BaCo2HfO6 (R-3c)

The starting structure is that of BaB2ZrO6 (R-3c), with B replaced by Co, and Zr replaced by Hf.

VASP relaxed the atoms and the lattice in PBE+U, with PBE PAW potentials (O, Co, Ba_sv_GW, Hf_pv), a 520 eV cutoff, Gaussian smearing of 0.05 eV, U = 3.32 eV on Co d and 5×5×5 k-points along the computed cell's own vectors. r2SCAN was run once at that geometry, with no U, from the same starting spins. The spins are collinear and spin–orbit coupling is left out, so no moment has an orbital part. An atom's moment is the part within a sphere round it, so the atoms' moments needn't add up to the cell's. In a test, such moments on V to Ni lay typically 0.2 to 0.4 μB from measured ordered moments. In a test, a search of spin orders like the one below ended with antiparallel spins for three in four known antiferromagnets, and with parallel ones for seven in eight ferromagnets.

Computing times, on virtual CPUs of a shared server
Method | k-points | Work | Runs | Total CPU time
PBE+U (VASP) | 5×5×5 | 1 cell of 20 atoms, relaxed | 16 | 9.5 h
r2SCAN (VASP) | 5×5×5 | 1 cell of 20 atoms, fixed geometry | 1 | 2.4 h
A total includes any relaxation, mostly from another method's geometry, and further runs for band edges, spin states, other properties or references, whose cells and meshes can differ.

The PBE+U formation energy is against the pure elements, each relaxed by the same method but with no U on Co. It includes the fitted corrections of Wang et al. (2021) that the Materials Project uses: −0.687 eV for each O and −1.638 eV for each Co. In a test on known compounds, such values lay typically 0.05 eV per atom from measured enthalpies, and over 0.18 in one case of ten. It doesn't show whether the crystal is stable against other compounds.

Property | Method and value
Net spin moment of the 20-atom cell | PBE+U gives 0.00 μB, r2SCAN gives 0.00 μB
Formation energy | PBE+U gives −2.420 eV/atom
Volume | PBE+U gives 15.82 Å³ per atom

In PBE+U the state given has antiparallel spins that cancel, and a gap at the computed k-points. Its spins started with sizes of 0.6 μB on Co. The crystal was first relaxed from a start with parallel spins, and two other patterns of signs were then tried at that geometry. The lower lay 26 meV per atom of Co below the first state, so it was relaxed in its turn and is the one given. The first had parallel spins, with a net moment of 16.00 μB for this cell. An order that wasn't tried may lie lower. The relaxation kept the symmetry of the atoms and their starting spins. Any distortions of under 0.02 Å were then averaged out.

The crystal is trigonal (R-3c). Its 20-atom cell in extended XYZ format, in Å:
20
Lattice="2.7861 4.8257 0 -2.7861 4.8257 0 0 -3.2172 11.7665" pbc="T T T"
O -1.032 4.58 4.672
O -1.754 2.971 10.555
O -0.664 1.575 1.211
O 1.09 1.821 10.555
O 1.032 1.855 7.095
O -1.09 4.613 1.211
O 1.754 3.463 1.211
O 1.696 3.43 4.672
O -1.696 3.005 7.095
O 0.664 4.792 7.095
O -0.664 1.642 4.672
O 0.664 4.859 10.555
Co 0 3.217 10.699
Co 0 6.434 6.95
Co 0 3.217 1.067
Co 0 0 4.816
Ba 0 6.434 2.942
Ba 0 0 8.825
Hf 0 0 0
Hf 0 3.217 5.883

Spin moments in μB, in the same order of atoms:
PBE+U: 0.24 0.24 −0.24 0.24 −0.24 −0.24 −0.24 0.24 −0.24 −0.24 0.24 0.24 2.96 −2.96 −2.96 2.96 0.00 0.00 0.00 0.00
r2SCAN: 0.27 0.27 −0.27 0.27 −0.27 −0.27 −0.27 0.27 −0.27 −0.27 0.27 0.27 2.90 −2.90 −2.90 2.90 0.00 0.00 0.00 0.00